Relaxed structures from a DFT study of As on O's site in HfO2 (P21/c)

They can include metastable forms and reference structures, such as a clean host or a free molecule. Learned potentials proposed many of the starting structures, and made any amorphous part.

A periodic cell (AsHf24O47, charge -1), relaxed in r2SCAN:
72
Lattice="5.9776 -5.1817 -5.2301 5.9776 5.1817 -5.2301 3.3847 0 10.4407" pbc="T T T"
O 8.45 0.851 -7.01
Hf 10.189 -0.229 -6.763
Hf 7.33 2.425 -6.367
Hf 7.292 -2.788 -6.326
O 9.034 -1.77 -6.072
O 6.228 -1.17 -5.289
O 10.817 1.191 -5.256
O 11.354 -1.28 -5.116
O 6.213 3.976 -5.118
O 8.068 1.871 -4.479
O 8.052 -3.467 -4.44
Hf 9.753 -2.368 -4.172
Hf 9.784 2.854 -4.103
Hf 6.92 0.37 -3.896
O 8.72 -0.734 -3.557
Hf 11.932 0.147 -3.619
O 5.315 1.388 -2.797
O 5.209 -4.035 -2.742
O 10.433 1.364 -2.7
As 6.101 -1.442 -2.525
O 10.888 -1.341 -2.485
O 5.799 3.831 -2.503
O 7.712 1.006 -1.915
O 7.612 -4.405 -1.767
O 2.478 0.905 -1.848
O 12.689 0.806 -1.731
Hf 9.268 -0.225 -1.553
Hf 4.175 -0.196 -1.505
Hf 14.442 -0.213 -1.533
Hf 6.443 2.365 -1.132
Hf 6.502 -3.07 -0.852
O 3.036 -1.671 -0.8
O 8.154 3.472 -0.792
O 8.243 -1.798 -0.74
O 9.94 1.225 -0.134
O 4.88 1.265 -0.14
O 10.519 -1.263 0.11
O 5.318 -1.252 0.244
O 7.187 1.693 0.767
O 12.222 1.728 0.811
O 7.212 -3.498 1.008
Hf 8.939 -2.361 1.117
Hf 8.88 2.799 1.068
Hf 0.87 0.235 1.544
Hf 5.997 0.229 1.522
Hf 11.103 0.196 1.503
O 12.808 -0.894 1.796
O 2.616 -0.849 1.831
O 7.735 -0.845 1.783
O 7.696 4.273 1.833
O 9.532 -3.852 2.509
O 4.425 1.345 2.492
O 9.547 1.335 2.458
O 10.047 -1.34 2.665
O 10.027 3.861 2.706
O 4.925 -1.323 2.778
O 6.738 0.879 3.413
Hf 8.465 -0.194 3.649
Hf 3.382 -0.239 3.718
Hf 5.536 -2.829 4.137
Hf 5.567 2.378 4.147
O 7.267 -1.731 4.347
O 7.295 3.45 4.4
O 9.123 1.338 5.023
O 9.112 -3.898 5.094
O 4.008 1.239 5.121
O 4.477 -1.281 5.345
O 6.319 1.724 6.012
Hf 7.978 -2.412 6.201
Hf 8.027 2.831 6.293
Hf 5.147 0.217 6.741
O 6.806 -0.877 6.985

A periodic cell (AsHf24O47, charge +1), relaxed in r2SCAN:
72
Lattice="5.9776 -5.1817 -5.2301 5.9776 5.1817 -5.2301 3.3847 0 10.4407" pbc="T T T"
O 8.437 0.899 -7.018
Hf 10.176 -0.175 -6.744
Hf 7.327 -2.797 -6.353
Hf 7.313 2.448 -6.356
O 8.999 -1.681 -6.012
O 6.184 -1.06 -5.332
O 10.816 1.193 -5.19
O 11.344 -1.287 -5.1
O 6.201 4.034 -5.095
O 8.203 -3.633 -4.589
O 8.061 1.784 -4.459
Hf 9.797 -2.444 -4.21
Hf 9.745 2.869 -4.115
Hf 6.784 0.431 -3.865
Hf 6.848 -4.853 -3.628
Hf 11.928 0.144 -3.598
O 8.313 -1.044 -3.391
As 6.694 -2.019 -2.947
O 5.288 1.342 -2.779
O 10.338 1.333 -2.687
O 5.143 -3.807 -2.618
O 10.754 -1.319 -2.525
O 5.755 3.868 -2.493
O 2.569 0.911 -1.87
O 7.576 0.876 -1.879
O 12.665 0.809 -1.737
O 7.539 -4.481 -1.629
Hf 4.196 -0.183 -1.533
Hf 9.26 -0.201 -1.464
Hf 14.449 -0.199 -1.532
Hf 6.457 2.406 -1.108
Hf 11.479 2.357 -1.129
O 3.049 -1.663 -0.795
O 8.204 3.401 -0.819
Hf 6.487 -2.977 -0.727
O 8.191 -1.73 -0.661
O 9.926 1.24 -0.105
O 4.893 1.258 -0.146
O 5.365 -1.273 0.089
O 10.515 -1.24 0.099
O 7.174 1.726 0.786
O 12.236 1.747 0.763
O 7.246 -3.509 1.05
Hf 8.976 -2.357 1.14
Hf 8.885 2.816 1.079
Hf 6.018 0.223 1.512
Hf 11.111 0.231 1.514
O 2.566 -0.851 1.843
O 7.742 -0.831 1.776
O 12.817 -0.829 1.81
O 7.693 4.275 1.842
O 9.615 -3.867 2.504
O 4.417 1.328 2.485
O 9.541 1.361 2.473
O 4.914 -1.335 2.694
O 10.061 -1.332 2.66
O 10.059 3.877 2.701
O 6.719 0.898 3.395
Hf 8.46 -0.143 3.613
Hf 3.357 -0.223 3.714
Hf 5.556 2.396 4.136
O 7.24 -1.716 4.292
O 7.273 3.488 4.409
O 9.091 1.414 5.042
O 9.122 -3.855 5.067
O 4.015 1.26 5.118
O 4.507 -1.257 5.329
O 6.319 1.741 6.002
Hf 7.965 -2.377 6.078
Hf 8.008 2.89 6.288
Hf 5.183 0.219 6.72
O 6.979 -0.855 7.024

A periodic cell (AsHf24O47, charge +3), relaxed in r2SCAN:
72
Lattice="5.9776 -5.1817 -5.2301 5.9776 5.1817 -5.2301 3.3847 0 10.4407" pbc="T T T"
O 8.466 0.814 -7.036
Hf 10.162 -0.25 -6.753
Hf 7.31 2.365 -6.377
O 9.038 -1.746 -6.035
O 10.86 1.197 -5.324
O 6.261 -1.291 -5.1
O 11.369 -1.276 -5.118
O 6.266 3.946 -5.139
O 8.184 -3.621 -4.542
O 8.082 1.764 -4.442
Hf 9.86 -2.323 -4.103
Hf 9.864 2.656 -4.123
Hf 7.019 0.261 -3.838
Hf 12.041 0.143 -3.686
Hf 6.782 -4.972 -3.634
O 8.586 -0.925 -3.425
O 5.385 1.343 -2.848
O 5.377 -3.65 -2.71
O 10.436 1.254 -2.724
O 10.923 -1.352 -2.501
O 5.805 3.856 -2.514
As 4.808 -0.388 -2.346
O 7.596 0.813 -1.858
O 7.632 -4.352 -1.828
O 2.356 0.823 -1.806
O 12.75 0.816 -1.814
Hf 14.479 -0.238 -1.578
Hf 9.334 -0.236 -1.515
Hf 6.502 2.362 -1.092
Hf 6.482 -2.878 -0.977
O 8.207 3.428 -0.899
O 3.071 -1.843 -0.845
O 8.122 -1.732 -0.822
Hf 3.363 0.052 -0.294
O 9.991 1.231 -0.149
O 4.912 1.328 -0.026
O 10.47 -1.283 0.086
O 5.348 -1.289 0.199
O 7.207 -3.505 0.799
O 7.235 1.705 0.764
O 12.269 1.733 0.774
Hf 8.954 2.78 1.04
Hf 8.928 -2.378 1.072
Hf 6.097 0.199 1.539
Hf 11.123 0.19 1.488
O 2.709 -0.787 1.593
O 7.783 -0.863 1.77
O 12.905 -0.817 1.751
O 7.775 4.28 1.772
O 9.568 1.32 2.446
O 9.527 -3.838 2.463
O 4.461 1.318 2.501
O 4.906 -1.39 2.723
O 10.073 -1.33 2.691
O 10.086 3.84 2.669
O 6.761 0.827 3.431
Hf 3.412 -0.217 3.68
Hf 8.492 -0.209 3.668
Hf 5.575 -2.843 4.087
Hf 10.651 -2.749 4.081
Hf 5.596 2.36 4.132
O 7.349 -1.806 4.283
O 7.331 3.424 4.371
O 9.163 1.248 5.041
O 9.152 -3.94 5.109
O 4.012 1.233 5.098
O 4.536 -1.259 5.307
O 6.31 1.75 6.049
Hf 8.012 -2.484 6.118
Hf 8.036 2.825 6.23
Hf 5.107 0.222 6.701
O 6.978 -0.809 6.816

A periodic cell (AsHf24O47, atomic moments summing to 0.7 μB), relaxed in r2SCAN:
72
Lattice="5.9776 -5.1817 -5.2301 5.9776 5.1817 -5.2301 3.3847 0 10.4407" pbc="T T T"
O 8.442 0.851 -7.002
Hf 10.174 -0.226 -6.762
Hf 7.325 2.441 -6.377
Hf 7.281 -2.79 -6.316
O 9.028 -1.764 -6.079
O 6.199 -1.181 -5.23
O 10.809 1.181 -5.244
O 11.355 -1.28 -5.125
O 6.22 3.977 -5.128
O 8.061 1.908 -4.462
O 8.031 -3.437 -4.421
Hf 9.756 -2.371 -4.173
Hf 6.945 0.385 -3.925
O 8.733 -0.717 -3.571
Hf 11.923 0.131 -3.607
O 5.328 1.376 -2.8
O 5.244 -3.926 -2.716
O 10.406 1.359 -2.696
As 6.211 -1.447 -2.477
O 10.882 -1.353 -2.479
O 5.786 3.852 -2.513
O 7.633 0.897 -1.89
O 7.61 -4.449 -1.755
O 2.466 0.892 -1.827
O 12.673 0.791 -1.724
Hf 4.157 -0.176 -1.499
Hf 9.282 -0.232 -1.543
Hf 14.435 -0.213 -1.537
Hf 11.501 2.348 -1.109
Hf 6.435 2.375 -1.134
Hf 6.52 -3.127 -0.827
O 3.062 -1.691 -0.826
O 8.179 3.426 -0.839
O 8.213 -1.799 -0.743
O 9.941 1.217 -0.134
O 4.866 1.275 -0.143
O 10.501 -1.268 0.115
O 5.342 -1.23 0.198
O 7.176 1.707 0.764
O 12.22 1.735 0.808
O 7.211 -3.506 1.036
Hf 8.932 -2.364 1.13
Hf 3.825 -2.32 1.108
Hf 8.878 2.797 1.059
Hf 0.877 0.232 1.535
Hf 6.006 0.233 1.518
Hf 11.093 0.193 1.506
O 12.826 -0.856 1.784
O 2.638 -0.822 1.794
O 7.741 -0.838 1.783
O 7.699 4.275 1.82
O 9.54 -3.849 2.512
O 4.428 1.341 2.492
O 9.543 1.343 2.456
O 4.938 -1.335 2.75
O 10.047 -1.331 2.69
O 10.033 3.867 2.693
O 6.732 0.868 3.424
Hf 3.399 -0.244 3.703
Hf 8.458 -0.186 3.653
Hf 5.566 2.372 4.154
O 7.268 -1.748 4.34
O 7.297 3.442 4.396
O 9.128 1.341 5.015
O 9.095 -3.901 5.1
O 4.004 1.232 5.125
O 4.489 -1.281 5.335
O 6.314 1.734 6.031
Hf 7.936 -2.408 6.182
Hf 8.026 2.835 6.288
Hf 5.143 0.216 6.739
O 6.852 -0.858 6.988

A periodic cell (AsHf24O47, charge +2, atomic moments summing to 0.7 μB), relaxed in r2SCAN:
72
Lattice="5.9776 -5.1817 -5.2301 5.9776 5.1817 -5.2301 3.3847 0 10.4407" pbc="T T T"
O 8.462 0.84 -7.056
Hf 10.165 -0.223 -6.76
Hf 7.276 -2.747 -6.362
Hf 7.29 2.349 -6.361
O 9.032 -1.727 -6.034
O 10.852 1.225 -5.336
O 6.252 -1.302 -5.095
O 11.354 -1.254 -5.116
O 6.254 3.935 -5.13
O 8.202 -3.618 -4.564
O 8.082 1.737 -4.436
Hf 9.842 -2.3 -4.106
Hf 9.841 2.665 -4.114
Hf 6.937 0.29 -3.785
Hf 12.036 0.154 -3.693
O 8.551 -0.926 -3.41
O 5.527 1.585 -2.867
O 5.359 -3.756 -2.739
O 10.435 1.256 -2.727
O 10.919 -1.345 -2.503
O 5.817 3.973 -2.475
As 4.881 -0.697 -2.279
O 7.66 -4.309 -1.855
O 2.391 0.836 -1.823
O 7.611 0.815 -1.819
O 12.758 0.824 -1.829
Hf 9.315 -0.243 -1.52
Hf 6.477 2.381 -1.134
Hf 6.458 -2.881 -1.023
O 8.21 3.442 -0.914
O 3.02 -1.833 -0.797
O 8.11 -1.737 -0.817
Hf 3.407 0.065 -0.326
O 9.986 1.227 -0.149
O 4.922 1.354 -0.029
O 10.459 -1.292 0.087
O 5.344 -1.272 0.239
O 7.193 -3.502 0.783
O 7.238 1.713 0.761
O 12.273 1.693 0.755
Hf 8.947 2.781 1.033
Hf 8.913 -2.393 1.064
Hf 6.104 0.221 1.534
Hf 11.104 0.188 1.492
O 2.73 -0.766 1.587
Hf 0.822 0.202 1.58
O 7.776 -0.871 1.775
O 12.868 -0.839 1.769
O 7.775 4.291 1.756
O 9.551 1.317 2.444
O 9.544 -3.845 2.455
O 4.467 1.331 2.498
O 4.899 -1.389 2.74
O 10.062 -1.333 2.694
O 10.083 3.833 2.678
O 6.758 0.821 3.434
Hf 8.504 4.936 3.642
Hf 3.417 -0.207 3.681
Hf 8.482 -0.229 3.682
Hf 5.569 -2.848 4.087
Hf 5.599 2.363 4.132
O 7.34 -1.819 4.288
O 7.327 3.428 4.347
O 9.147 1.232 5.036
O 9.172 -3.954 5.089
O 4.021 1.225 5.101
O 4.545 -1.268 5.317
O 6.323 1.739 6.035
Hf 8.015 -2.518 6.132
Hf 8.04 2.841 6.258
Hf 5.152 0.21 6.708
O 6.984 -0.874 6.828

A periodic cell (AsHf24O47, charge +5), relaxed in r2SCAN:
72
Lattice="5.9776 -5.1817 -5.2301 5.9776 5.1817 -5.2301 3.3847 0 10.4407" pbc="T T T"
O 8.447 0.888 -7.03
Hf 10.121 -0.207 -6.748
O 9.007 -1.733 -5.978
O 10.805 1.218 -5.266
O 11.408 -1.235 -5.148
O 6.169 3.883 -5.138
O 6.34 -1.389 -4.614
O 8.052 1.852 -4.447
O 8.037 -3.36 -4.257
Hf 10.032 -2.383 -4.222
Hf 6.867 0.543 -3.769
Hf 11.971 0.189 -3.624
O 8.56 -0.912 -3.435
As 7.299 -2.152 -3.218
O 5.285 -3.719 -2.704
O 5.297 1.342 -2.735
O 10.357 1.341 -2.71
O 10.863 -1.309 -2.514
O 5.747 3.871 -2.52
O 7.579 -4.356 -1.8
O 7.572 0.816 -1.846
O 2.446 0.89 -1.75
O 12.71 0.872 -1.778
Hf 14.423 -0.229 -1.558
Hf 4.078 -0.131 -1.488
Hf 9.345 -0.178 -1.443
Hf 6.494 2.41 -1.105
O 8.205 3.447 -0.883
Hf 6.45 -2.961 -0.844
O 8.168 -1.759 -0.812
O 3.02 -1.69 -0.819
O 5.39 -1.25 -0.076
O 4.861 1.285 -0.127
O 9.926 1.263 -0.127
O 10.456 -1.262 0.142
O 12.143 1.705 0.756
O 7.155 1.763 0.769
O 7.2 -3.486 0.906
Hf 3.812 -2.329 1.047
Hf 8.89 2.828 1.048
Hf 8.925 -2.382 1.108
Hf 6.016 0.217 1.45
Hf 11.041 0.199 1.546
Hf 0.811 0.042 1.556
O 2.617 -0.8 1.733
O 7.736 -0.825 1.725
O 12.79 -0.859 1.817
O 7.717 4.308 1.814
O 9.587 -3.844 2.471
O 4.426 1.358 2.464
O 9.505 1.364 2.47
O 4.942 -1.322 2.621
O 10.063 3.873 2.673
O 9.984 -1.306 2.829
O 6.68 0.89 3.345
Hf 8.342 -0.115 3.597
Hf 3.379 -0.191 3.655
Hf 5.501 -2.798 4.059
Hf 10.646 -2.797 4.066
Hf 5.531 2.385 4.132
Hf 10.665 2.424 4.058
O 7.357 -1.734 4.38
O 7.25 3.458 4.408
O 9.176 -3.931 5.114
O 3.983 1.25 5.105
O 9.121 1.209 5.06
O 4.536 -1.247 5.285
O 6.303 1.671 6.005
Hf 7.815 -2.534 6.197
Hf 7.928 2.827 6.274
Hf 5.119 0.19 6.703
O 7.074 -0.885 7.1

A periodic cell (AsHf24O47, charge +4, atomic moments summing to 0.7 μB), relaxed in r2SCAN:
72
Lattice="5.9776 -5.1817 -5.2301 5.9776 5.1817 -5.2301 3.3847 0 10.4407" pbc="T T T"
O 8.469 0.836 -7.042
Hf 10.147 -0.243 -6.748
Hf 7.279 -2.747 -6.353
Hf 7.31 2.381 -6.394
O 9.027 -1.729 -6.017
O 10.862 1.197 -5.318
O 6.248 -1.294 -5.057
O 11.367 -1.282 -5.112
O 6.266 3.954 -5.142
O 8.167 -3.624 -4.529
O 8.109 1.775 -4.473
Hf 9.865 -2.314 -4.098
Hf 9.887 2.655 -4.12
Hf 7.061 0.293 -3.858
Hf 12.043 0.137 -3.677
Hf 6.758 -4.975 -3.609
O 8.582 -0.927 -3.422
O 5.328 1.327 -2.853
O 5.385 -3.594 -2.711
O 10.43 1.253 -2.721
O 10.912 -1.348 -2.495
O 5.791 3.856 -2.51
As 4.756 -0.343 -2.39
O 7.57 0.818 -1.886
O 7.623 -4.358 -1.815
O 2.447 0.829 -1.807
O 12.751 0.82 -1.812
Hf 9.325 -0.237 -1.507
Hf 6.502 2.379 -1.081
Hf 6.495 -2.887 -0.953
O 3.082 -1.793 -0.867
O 8.209 3.425 -0.899
O 8.11 -1.72 -0.807
Hf 3.333 0.062 -0.203
O 9.97 1.23 -0.149
O 4.899 1.31 -0.067
O 10.461 -1.285 0.095
O 5.334 -1.272 0.197
O 7.21 -3.504 0.818
O 7.221 1.713 0.764
O 12.239 1.728 0.765
Hf 8.952 2.781 1.04
Hf 8.929 -2.375 1.088
Hf 6.109 0.199 1.542
Hf 11.104 0.187 1.495
O 2.683 -0.8 1.611
O 7.791 -0.855 1.778
O 12.899 -0.802 1.752
O 7.778 4.281 1.772
O 9.565 -3.838 2.479
O 4.454 1.312 2.482
O 9.558 1.329 2.454
O 4.899 -1.389 2.718
O 10.071 -1.324 2.716
O 10.099 3.853 2.661
O 6.753 0.827 3.438
Hf 8.498 4.938 3.645
Hf 3.41 -0.216 3.687
Hf 8.485 -0.199 3.684
Hf 5.553 -2.846 4.078
Hf 5.587 2.36 4.131
O 7.336 -1.809 4.273
O 7.323 3.427 4.365
O 9.179 1.261 5.048
O 9.154 -3.949 5.1
O 4.005 1.235 5.1
O 4.535 -1.255 5.304
O 6.304 1.755 6.046
Hf 7.988 -2.544 6.064
Hf 8.018 2.845 6.216
Hf 5.098 0.231 6.691
O 7.006 -0.798 6.791

A periodic cell (AsHf24O47, charge -1), relaxed in r2SCAN:
72
Lattice="5.9776 -5.1817 -5.2301 5.9776 5.1817 -5.2301 3.3847 0 10.4407" pbc="T T T"
O 8.494 0.86 -7.034
Hf 10.273 -0.19 -6.776
Hf 7.287 -2.779 -6.309
Hf 7.338 2.378 -6.332
O 9 -1.706 -6.052
O 10.69 1.35 -5.323
O 6.235 3.929 -5.154
O 11.244 -1.279 -5.109
O 6.218 -1.246 -5.123
O 8.008 -3.447 -4.388
O 7.99 1.785 -4.376
Hf 9.745 -2.366 -4.156
Hf 9.747 2.801 -4.113
Hf 12.045 0.242 -3.807
Hf 6.859 0.216 -3.708
O 8.577 -0.856 -3.436
O 5.249 -3.791 -2.792
O 5.288 1.304 -2.759
O 10.391 1.294 -2.725
O 5.709 3.719 -2.623
O 10.893 -1.353 -2.526
O 5.751 -1.289 -2.527
O 7.55 0.782 -1.776
O 12.713 0.765 -1.812
O 2.471 0.89 -1.804
Hf 14.467 -0.229 -1.572
Hf 9.34 -0.226 -1.545
Hf 4.192 -0.14 -1.543
As 7.259 -4.822 -1.129
Hf 6.523 2.426 -1.123
Hf 6.28 -2.597 -1.022
O 8.486 3.095 -0.965
O 8.132 -1.753 -0.83
O 3.056 -1.71 -0.827
O 10.047 1.179 -0.102
O 4.893 1.31 -0.147
O 10.465 -1.289 0.088
O 5.291 -1.148 0.117
O 12.297 1.73 0.776
O 7.165 1.827 0.817
Hf 8.96 2.774 1.038
O 6.977 -3.13 1.103
Hf 8.842 -2.371 1.079
Hf 0.888 0.174 1.503
Hf 11.141 0.191 1.512
Hf 6.04 0.273 1.492
O 7.817 -0.704 1.716
O 7.788 4.323 1.733
O 12.849 -0.856 1.754
O 2.674 -0.786 1.777
O 9.529 -3.844 2.463
O 4.449 1.313 2.489
O 9.575 1.346 2.483
O 5.036 -1.404 2.662
O 10.028 -1.343 2.705
O 10.077 3.847 2.692
O 6.726 0.845 3.426
Hf 3.59 -0.289 3.705
Hf 8.47 -0.199 3.666
Hf 5.614 -2.885 4.083
Hf 5.573 2.402 4.128
O 7.33 -1.765 4.327
O 7.319 3.426 4.362
O 9.105 -3.929 5.064
O 4.057 1.247 5.108
O 9.123 1.252 5.071
O 4.595 -1.263 5.323
O 6.315 1.739 6.028
Hf 8.018 -2.364 6.269
Hf 8.037 2.782 6.263
Hf 5.141 0.232 6.734
O 6.859 -0.839 6.993

A periodic cell (AsHf24O47, charge +1), relaxed in r2SCAN:
72
Lattice="5.9776 -5.1817 -5.2301 5.9776 5.1817 -5.2301 3.3847 0 10.4407" pbc="T T T"
O 8.494 0.895 -7.035
Hf 10.209 -0.202 -6.718
Hf 7.271 -2.77 -6.327
Hf 7.31 2.39 -6.338
O 8.979 -1.714 -6.047
O 10.706 1.338 -5.317
O 11.213 -1.339 -5.106
O 6.213 -1.24 -5.136
O 6.236 3.949 -5.139
O 7.979 -3.438 -4.372
O 7.974 1.813 -4.377
Hf 9.713 -2.393 -4.143
Hf 9.711 2.819 -4.114
Hf 11.931 0.127 -3.73
Hf 6.859 0.233 -3.727
O 8.588 -0.823 -3.473
O 5.38 -3.783 -2.749
O 10.376 1.304 -2.731
O 5.29 1.386 -2.736
O 5.729 -1.246 -2.551
O 10.882 -1.352 -2.518
O 5.854 3.899 -2.486
O 12.751 0.865 -1.905
O 7.542 0.773 -1.793
O 2.458 0.898 -1.811
Hf 9.309 -0.215 -1.556
Hf 14.461 -0.216 -1.595
Hf 4.161 -0.148 -1.541
Hf 6.248 -2.602 -1.11
Hf 6.46 2.354 -1.117
O 8.313 3.241 -0.977
O 8.154 -1.798 -0.917
O 3.027 -1.676 -0.786
As 7.416 -4.837 -0.653
O 10.019 1.221 -0.125
O 4.856 1.255 -0.126
O 10.476 -1.256 0.085
O 5.322 -1.213 0.091
O 7.174 -3.396 0.726
O 7.192 1.733 0.77
O 12.332 1.696 0.76
Hf 8.949 -2.34 1.031
Hf 8.928 2.778 1.034
Hf 0.848 0.188 1.445
Hf 6.045 0.24 1.47
Hf 11.148 0.215 1.514
O 7.762 -0.849 1.726
O 12.883 -0.845 1.82
O 7.692 4.199 1.835
O 2.629 -0.734 1.875
O 9.525 -3.83 2.426
O 4.464 1.308 2.483
O 9.569 1.34 2.461
O 5.043 -1.423 2.649
O 10.048 -1.324 2.692
O 10.055 3.861 2.685
O 6.753 0.862 3.385
Hf 3.678 -0.257 3.691
Hf 8.476 -0.205 3.662
Hf 5.612 -2.881 4.1
Hf 5.634 2.411 4.118
O 7.308 -1.728 4.368
O 7.308 3.5 4.432
O 9.101 -3.924 5.057
O 4.13 1.273 5.079
O 9.116 1.27 5.065
O 4.564 -1.268 5.313
O 6.358 1.748 6.027
Hf 8.023 -2.346 6.26
Hf 8.044 2.827 6.301
Hf 5.156 0.241 6.729
O 6.838 -0.857 7.007

A periodic cell (AsHf24O47, charge +3), relaxed in r2SCAN:
72
Lattice="5.9776 -5.1817 -5.2301 5.9776 5.1817 -5.2301 3.3847 0 10.4407" pbc="T T T"
O 8.481 0.879 -7.042
Hf 10.106 -0.218 -6.689
Hf 7.253 -2.785 -6.337
Hf 7.288 2.37 -6.316
As 13.153 -0.098 -6.237
O 8.962 -1.719 -6.028
O 10.749 1.3 -5.338
O 6.219 -1.259 -5.101
O 11.197 -1.345 -5.069
O 6.186 3.894 -5.105
O 8.025 -3.478 -4.419
O 7.995 1.759 -4.408
Hf 9.69 -2.359 -4.117
Hf 9.729 2.771 -4.138
Hf 6.845 0.235 -3.703
Hf 11.955 0.2 -3.747
O 8.555 -0.828 -3.436
O 5.595 -3.793 -2.662
O 10.373 1.32 -2.716
O 5.288 1.494 -2.729
O 10.866 -1.332 -2.513
O 5.723 -1.222 -2.491
O 6.092 4.092 -2.227
O 12.708 0.806 -1.852
O 2.446 0.895 -1.84
O 7.582 0.855 -1.775
Hf 14.429 -0.207 -1.592
Hf 4.115 -0.185 -1.541
Hf 9.332 -0.203 -1.541
Hf 6.361 2.258 -1.051
Hf 6.316 -2.57 -1.008
O 8.18 -1.829 -0.917
O 3.008 -1.702 -0.8
O 8.178 3.551 -0.842
O 4.855 1.223 -0.119
O 9.992 1.259 -0.108
O 10.474 -1.261 0.089
O 5.317 -1.224 0.096
O 7.098 -3.32 0.849
O 12.351 1.672 0.794
O 7.213 1.756 0.778
Hf 8.895 -2.389 1.058
Hf 8.969 2.781 1.118
Hf 0.911 0.184 1.361
Hf 6.085 0.232 1.483
Hf 11.143 0.191 1.508
O 7.791 -0.808 1.726
O 7.75 4.332 1.714
O 12.992 -0.864 1.832
O 2.683 -0.803 1.819
O 9.511 -3.849 2.452
O 4.453 1.323 2.47
O 9.578 1.327 2.485
O 5.065 -1.411 2.654
O 10.053 -1.336 2.7
O 10.034 3.841 2.701
O 6.708 0.827 3.405
Hf 3.723 -0.252 3.594
Hf 8.461 -0.229 3.673
Hf 5.636 -2.879 4.133
Hf 5.545 2.406 4.086
O 7.283 3.426 4.325
O 7.334 -1.765 4.394
O 9.101 -3.946 5.072
O 3.974 1.215 5.062
O 9.09 1.236 5.079
O 4.542 -1.298 5.292
O 6.25 1.732 5.981
Hf 7.941 2.734 6.177
Hf 8.051 -2.356 6.298
Hf 5.111 0.205 6.724
O 6.839 -0.855 6.993

A periodic cell (AsHf24O47, atomic moments summing to 0.7 μB), relaxed in r2SCAN:
72
Lattice="5.9776 -5.1817 -5.2301 5.9776 5.1817 -5.2301 3.3847 0 10.4407" pbc="T T T"
O 8.476 0.864 -7.03
Hf 10.219 -0.195 -6.748
Hf 7.276 -2.775 -6.314
Hf 7.316 2.379 -6.329
O 8.995 -1.714 -6.047
O 10.682 1.338 -5.329
O 11.252 -1.288 -5.12
O 6.214 -1.25 -5.121
O 6.235 3.936 -5.133
O 8.006 -3.44 -4.375
O 7.977 1.787 -4.37
Hf 9.748 -2.372 -4.15
Hf 9.727 2.794 -4.11
Hf 12.021 0.214 -3.786
Hf 6.857 0.212 -3.711
O 8.584 -0.848 -3.452
O 5.303 -3.79 -2.763
O 5.291 1.346 -2.739
O 10.384 1.287 -2.724
O 10.897 -1.36 -2.527
O 5.732 -1.272 -2.529
O 5.793 3.814 -2.538
O 7.544 0.75 -1.77
O 12.722 0.78 -1.829
O 2.457 0.889 -1.802
Hf 9.333 -0.24 -1.551
Hf 14.465 -0.23 -1.576
Hf 4.166 -0.149 -1.54
Hf 11.594 2.282 -1.136
Hf 6.488 2.356 -1.119
As 7.338 -4.829 -1
Hf 6.242 -2.597 -1.044
O 8.399 3.152 -0.973
O 8.136 -1.809 -0.874
O 3.038 -1.707 -0.813
O 10.027 1.191 -0.112
O 4.872 1.285 -0.134
O 10.459 -1.284 0.086
O 5.29 -1.171 0.106
O 12.306 1.707 0.78
O 7.165 1.792 0.806
O 7.003 -3.182 1.012
Hf 8.943 2.773 1.036
Hf 8.856 -2.372 1.067
Hf 0.886 0.192 1.478
Hf 11.128 0.192 1.514
Hf 6.044 0.254 1.489
O 7.806 -0.74 1.718
O 12.864 -0.854 1.786
O 2.665 -0.778 1.808
O 7.761 4.287 1.762
O 9.52 -3.843 2.455
O 4.453 1.304 2.491
O 9.564 1.342 2.478
O 5.05 -1.429 2.651
O 10.033 -1.339 2.706
O 10.067 3.848 2.694
O 6.725 0.837 3.422
Hf 3.656 -0.295 3.695
Hf 8.467 -0.203 3.671
Hf 5.594 2.404 4.132
O 7.326 -1.766 4.343
O 7.324 3.439 4.391
O 9.11 -3.932 5.071
O 4.073 1.244 5.099
O 9.114 1.255 5.078
O 4.584 -1.279 5.32
O 6.328 1.747 6.038
Hf 8.013 -2.362 6.272
Hf 8.042 2.804 6.291
Hf 5.14 0.235 6.733
O 6.848 -0.844 6.997

A periodic cell (AsHf24O47, charge +4, atomic moments summing to 0.7 μB), relaxed in r2SCAN:
72
Lattice="5.9776 -5.1817 -5.2301 5.9776 5.1817 -5.2301 3.3847 0 10.4407" pbc="T T T"
O 8.473 0.89 -7.044
Hf 10.086 -0.195 -6.721
Hf 7.267 -2.77 -6.344
Hf 7.276 2.375 -6.316
O 9.012 -1.721 -6.03
O 10.774 1.291 -5.335
O 6.229 -1.261 -5.109
O 11.313 -1.284 -5.103
O 6.178 3.901 -5.114
O 8.044 -3.465 -4.409
O 7.994 1.769 -4.401
Hf 9.718 -2.357 -4.139
Hf 9.71 2.791 -4.138
Hf 6.853 0.221 -3.717
Hf 11.924 0.243 -3.653
O 8.579 -0.828 -3.453
O 5.615 -3.797 -2.672
O 10.361 1.342 -2.696
O 5.286 1.48 -2.739
O 10.869 -1.327 -2.525
O 5.72 -1.223 -2.496
O 6.098 4.088 -2.24
O 7.58 0.824 -1.781
O 12.707 0.822 -1.821
O 2.446 0.901 -1.839
Hf 14.433 -0.205 -1.597
Hf 4.107 -0.182 -1.546
Hf 9.324 -0.218 -1.534
Hf 6.362 2.212 -1.077
Hf 6.307 -2.563 -1.009
As 7.13 4.987 -0.978
O 8.174 -1.849 -0.925
O 2.993 -1.683 -0.773
O 8.167 3.532 -0.842
O 4.852 1.239 -0.122
O 9.986 1.252 -0.096
O 10.467 -1.27 0.08
O 5.311 -1.22 0.1
O 7.112 -3.381 0.817
O 7.218 1.741 0.764
O 12.351 1.677 0.808
Hf 8.901 -2.4 1.053
Hf 8.956 2.775 1.131
Hf 0.886 0.204 1.321
Hf 6.095 0.23 1.485
Hf 11.13 0.19 1.499
O 7.782 -0.839 1.73
O 7.729 4.349 1.701
O 12.993 -0.857 1.819
O 2.653 -0.773 1.886
O 9.512 -3.845 2.453
O 4.457 1.327 2.467
O 9.569 1.325 2.487
O 5.069 -1.404 2.664
O 10.064 -1.331 2.696
O 10.022 3.842 2.701
O 6.709 0.823 3.403
Hf 3.759 -0.252 3.599
Hf 8.464 -0.231 3.673
Hf 5.55 2.405 4.083
Hf 5.628 -2.864 4.169
O 7.284 3.425 4.315
O 7.327 -1.753 4.411
O 9.114 -3.935 5.058
O 3.971 1.208 5.058
O 9.093 1.237 5.077
O 4.527 -1.304 5.298
O 6.243 1.731 5.977
Hf 7.933 2.726 6.168
Hf 8.047 -2.346 6.299
Hf 5.106 0.206 6.729
O 6.828 -0.859 7.004
